Sc4SbTe3 (I4/mmm)

The starting structure is a calculated one from the Alexandria database (agm002313829).

r2SCAN: meta-GGA DFT (our DFT code), gave the structure
HSE06: hybrid DFT (our DFT code), at the r2SCAN geometry
PBEsol: plane-wave DFT (our DFT code), relaxed for itself
SevenNet-l3i5: machine-learned potential, relaxed for itself

Computing times, on virtual CPUs of a shared AMD EPYC server
Method | k-points | One run
r2SCAN (our DFT code) | 9×9×9 | 83 s on 1 CPU
r2SCAN (VASP) | 9×9×9 | not given
PBEsol (our DFT code) | 9×9×9 | 45 s on 1 CPU
r2SCAN+SOC (our DFT code) | 9×9×9 | 2 min on 2 CPUs
r2SCAN-L (VASP) | 9×9×9 | not given
HISS (our DFT code) | 9×9×9 | 96 s on 16 CPUs
HSE06 (our DFT code) | 9×9×9 | 71 s on 16 CPUs
SevenNet-l3i5 | n/a | under 1 s on 1 CPU
One run is the wall time to compute the 8-atom cell from scratch, at fixed geometry with those k-points, plus any analysis of its bands, orbitals and charges, which differs between methods.

HSE06 tends to make a metal's bands too wide and its moments too large, so a GGA is often nearer to measurement. The density of states is a broadened average over interpolated bands, and can be 20% or more from the value at the Fermi level itself.

Property | Method and value
Formation energy (eV/atom) | r2SCAN gives −1.273, PBEsol gives −1.141, SevenNet-l3i5 gives −1.140
Volume per atom (Å³) | r2SCAN gives 25.51, PBEsol gives 24.45, SevenNet-l3i5 gives 25.39
Bulk modulus (GPa) | PBEsol gives 70
Density of states at E_F (states/eV per atom) | r2SCAN gives 0.63, HSE06 gives 0.50, PBEsol gives 0.63
Shear modulus (GPa) | PBEsol gives 34
Debye temperature from elasticity (K) | PBEsol gives 278
Highest phonon at Γ (cm⁻¹) | PBEsol gives 223, SevenNet-l3i5 gives 198

It has no band gap in r2SCAN, and the states at the Fermi level are mainly Sc d. It has none in HISS or HSE06 either.

At 0 K, PBEsol finds no imaginary vibration at the zone centre, though SevenNet-l3i5 finds it unstable, with imaginary vibration at the zone centre (down to 74i cm⁻¹).

data_Sc4SbTe3
_symmetry_space_group_name_H-M 'I4/mmm'
_symmetry_Int_Tables_number 139
_cell_length_a 5.88
_cell_length_b 5.88
_cell_length_c 11.809
_cell_angle_alpha 90
_cell_angle_beta 90
_cell_angle_gamma 90
loop_
_atom_site_label
_atom_site_fract_x
_atom_site_fract_y
_atom_site_fract_z
Sc1 0 0.5 0
Sc2 0 0 0.2407
Sb1 0 0 0
Te1 0 0 0.5
Te2 0 0.5 0.25